Computed properties of ScPd2Co (P4/mmm)

This crystal was modelled from HfIr2Co (P4/mmm) by replacing Ir by Pd, then replacing Hf by Sc.

PBEsol: plane-wave DFT (VASP), gave the structure
MACE-MPA-0: machine-learned potential, relaxed for itself
SCAN+rVV10: meta-GGA DFT (VASP), at the PBEsol geometry

Computing times, on virtual CPUs of a shared Intel Xeon server
Method | k-points | One run
PBEsol (VASP) | 10×10×10 | not given
SCAN+rVV10 (VASP) | 10×10×10 | not given
MS2 (VASP) | 10×10×10 | not given
MACE-MPA-0 | n/a | under 1 s on 1 CPU
PBEsol+DMFT (w2dynamics) | 16×16×16 | 8.3 min on 8 CPUs
One run is the wall time to compute the 4-atom cell from scratch, at fixed geometry with those k-points, plus any analysis of its bands, orbitals and charges, which differs between methods. DMFT's k-points and times are for primitive cells, which can have fewer atoms, and one run covers its bands and all the iterations of its loop.

The anisotropy is the energy with the spins across an axis, as a mean over such directions, less that with them along it. Here that axis is the crystal's main axis of symmetry. It is the spin-orbit part alone, with no dipolar or shape energy, for a perfectly ordered crystal at 0 K, from the magnetic force theorem on a finer k-mesh than the one listed (in the first method, 17×17×17). In tests on 17 metals, PBEsol gave the measured sign for 16, but came within a factor of two for only 10. SCAN+rVV10 is the meta-GGA SCAN with nonlocal correlation for dispersion forces. Bulk ScPd2Co was computed with parallel spins. At its relaxed geometry under PBEsol, the lower of two antiparallel starts ends about 75 meV per magnetic atom higher, and no other order was tried.

data_ScPd2Co
_symmetry_space_group_name_H-M 'P4/mmm'
_symmetry_Int_Tables_number 123
_cell_length_a 3.908
_cell_length_b 3.908
_cell_length_c 3.783
_cell_angle_alpha 90
_cell_angle_beta 90
_cell_angle_gamma 90
loop_
_atom_site_label
_atom_site_fract_x
_atom_site_fract_y
_atom_site_fract_z
Co1 0.5 0.5 0
Sc1 0 0 0
Pd1 0 0.5 0.5

Method | Formation energy (eV/atom) | Spin moment per atom (μB) | Volume per atom (Å³) | Magnetocrystalline anisotropy per volume (positive for an easy axis), in MJ/m³
PBEsol | −0.529 | 0.40 | 14.44 | −0.01
MACE-MPA-0 | −0.537 | n/a | 15.28 | n/a
SCAN+rVV10 | n/a | 0.43 | n/a | n/a

It has no band gap in PBEsol, and the states at the Fermi level are mainly Co d. Dynamical mean-field theory (PBEsol+DMFT in w2dynamics; U = 7.3 eV and J = 0.88 eV on Co d) describes the paramagnet at 600 K. Such results depend on U and J. The paramagnet is a metal whose quasiparticles are damped, so its mass enhancement is rough. It has a mass enhancement of 5.6 and unscreened d moments of up to 1.5 μB.

At 0 K, PBEsol finds no imaginary vibration at the zone centre.